Computed properties of InGa3TeSe2S (Cm)

InGa3TeSe2S was built from In4TeSe2S (Cm; itself made from InSe by substitution) by replacing 75% of the In by Ga in an ordered pattern.

r2SCAN+D3(BJ): meta-GGA DFT (our DFT code), gave the structure
HSE06+D3(BJ): hybrid DFT (our DFT code), relaxed for itself
rVV10: plane-wave DFT (our DFT code), relaxed for itself

Computing times, on virtual CPUs of a shared AMD EPYC server
Method | k-points | One run
r2SCAN+D3(BJ) (our DFT code) | 6×4×6 | 2.5 min on 1 CPU
rVV10 (our DFT code) | 6×4×6 | 86 s on 1 CPU
DD-PBE0 (VASP) | 4×2×4 | not given
HSE06+D3(BJ) (our DFT code) | 4×3×4 | 95 s on 2 CPUs
One run is the wall time to compute the 8-atom cell from scratch, at fixed geometry with those k-points, plus any analysis of its bands, orbitals and charges, which differs between methods. One run of DD-PBE0 (VASP) leaves out the run for its permittivity. Semilocal runs correct the energies, forces and stresses of HSE06+D3(BJ) (our DFT code) for a coarse k-mesh, and a single run's time leaves them out.

Spin-orbit coupling is left out of the properties listed below, though the crystal holds Te. The formation energy's elemental references include the S8 molecule. HSE06+D3(BJ) (our DFT code): In tests on layered crystals, this functional made a layer's own lattice about 1% too small, and put the layers about 3% too close. The HSE06+D3(BJ) k-mesh is coarse, which can put its gap about 0.05 eV off.

Property | r2SCAN+D3(BJ) | HSE06+D3(BJ) | rVV10
Band gap (eV) | 1.22 | 1.50 | 0.33
Formation energy (eV/atom) | −0.613 | −0.588 | −0.496
Volume per atom (Å³) | 26.85 | 25.55 | 27.87
Bulk modulus (GPa) | n/a | 34 | 28
Harmonic-mean electron mass (m_e) | 0.195 | 0.186 | 0.110
Harmonic-mean hole mass (m_e) | 0.38 | 0.32 | 0.27

In r2SCAN+D3(BJ) the gap is direct.

At 0 K, r2SCAN+D3(BJ) finds no imaginary vibration at the zone centre. Its r2SCAN+D3(BJ) energy of mixing from In4TeSe2S and Ga4TeSe2S in the Cm structure is +9 meV/atom.

Monoclinic, Cm (No. 8), with a = 16.865 Å, b = 3.857 Å, c = 6.689 Å, β = 99.1°
S 2a (0.7217, 0, 0.930)
Se 2a (0.2374, 0, 0.406), 2a (0.4450, 0, 0.813)
Ga 2a (0.1628, 0, 0.058), 2a (0.0149, 0, 0.997), 2a (0.5046, 0, 0.504)
In 2a (0.6594, 0, 0.558)
Te 2a (0.9274, 0, 0.294)